Relaxed structures: Al2AsSb

Hydrostatic pressure was applied to Al2AsSb. The atoms and the lattice relaxed at each pressure.

Al2AsSb (Pmn21), relaxed in r2SCAN (VASP):
{"group": "Pmn2_1", "cell": {"a": 4.18, "b": 7.253, "c": 6.869}, "sites": [["Al", "2a", 0, 0.1025, 0.0135], ["Al", "2a", 0, 0.4299, 0.4853], ["As", "2a", 0, 0.4267, 0.1208], ["Sb", "2a", 0, 0.0887, 0.6284]]}

Al2AsSb (Pmn21), relaxed in PBEsol (VASP):
{"group": "Pmn2_1", "cell": {"a": 4.18, "b": 7.243, "c": 6.852}, "sites": [["Al", "2a", 0, 0.1028, 0.0143], ["Al", "2a", 0, 0.4298, 0.4849], ["As", "2a", 0, 0.4279, 0.1204], ["Sb", "2a", 0, 0.0888, 0.6284]]}

Al2AsSb (Pmn21), at 1.5 GPa, relaxed in r2SCAN (VASP):
{"group": "Pmn2_1", "cell": {"a": 4.149, "b": 7.2, "c": 6.818}, "sites": [["Al", "2a", 0, 0.103, 0.0138], ["Al", "2a", 0, 0.43, 0.485], ["As", "2a", 0, 0.4274, 0.1208], ["Sb", "2a", 0, 0.0889, 0.6284]]}

Al2AsSb (Pmn21), at 1.5 GPa, relaxed in PBEsol (VASP):
{"group": "Pmn2_1", "cell": {"a": 4.147, "b": 7.187, "c": 6.8}, "sites": [["Al", "2a", 0, 0.1035, 0.0147], ["Al", "2a", 0, 0.4297, 0.4845], ["As", "2a", 0, 0.4289, 0.1203], ["Sb", "2a", 0, 0.0889, 0.6284]]}

Al2AsSb (Pmn21), at 3 GPa, relaxed in r2SCAN (VASP):
{"group": "Pmn2_1", "cell": {"a": 4.121, "b": 7.151, "c": 6.773}, "sites": [["Al", "2a", 0, 0.1036, 0.0141], ["Al", "2a", 0, 0.43, 0.4846], ["As", "2a", 0, 0.4282, 0.1208], ["Sb", "2a", 0, 0.089, 0.6285]]}

Al2AsSb (Pmn21), at 3 GPa, relaxed in PBEsol (VASP):
{"group": "Pmn2_1", "cell": {"a": 4.119, "b": 7.134, "c": 6.753}, "sites": [["Al", "2a", 0, 0.1043, 0.0152], ["Al", "2a", 0, 0.4295, 0.484], ["As", "2a", 0, 0.43, 0.1202], ["Sb", "2a", 0, 0.0888, 0.6286]]}

Al2AsSb (Pmn21), at 4.5 GPa, relaxed in r2SCAN (VASP):
{"group": "Pmn2_1", "cell": {"a": 4.095, "b": 7.105, "c": 6.731}, "sites": [["Al", "2a", 0, 0.1042, 0.0144], ["Al", "2a", 0, 0.43, 0.4843], ["As", "2a", 0, 0.4291, 0.1208], ["Sb", "2a", 0, 0.0889, 0.6285]]}

Al2AsSb (Pmn21), at 4.5 GPa, relaxed in PBEsol (VASP):
{"group": "Pmn2_1", "cell": {"a": 4.093, "b": 7.086, "c": 6.709}, "sites": [["Al", "2a", 0, 0.1053, 0.0156], ["Al", "2a", 0, 0.4291, 0.4835], ["As", "2a", 0, 0.4314, 0.1201], ["Sb", "2a", 0, 0.0884, 0.6287]]}

Al2AsSb (Pmn21), at 6 GPa, relaxed in r2SCAN (VASP):
{"group": "Pmn2_1", "cell": {"a": 4.071, "b": 7.062, "c": 6.693}, "sites": [["Al", "2a", 0, 0.1049, 0.0147], ["Al", "2a", 0, 0.4298, 0.4839], ["As", "2a", 0, 0.43, 0.1207], ["Sb", "2a", 0, 0.0888, 0.6286]]}

Al2AsSb (Pmn21), at 6 GPa, relaxed in PBEsol (VASP):
{"group": "Pmn2_1", "cell": {"a": 4.07, "b": 7.039, "c": 6.669}, "sites": [["Al", "2a", 0, 0.1066, 0.0161], ["Al", "2a", 0, 0.4284, 0.483], ["As", "2a", 0, 0.4331, 0.12], ["Sb", "2a", 0, 0.0877, 0.6289]]}
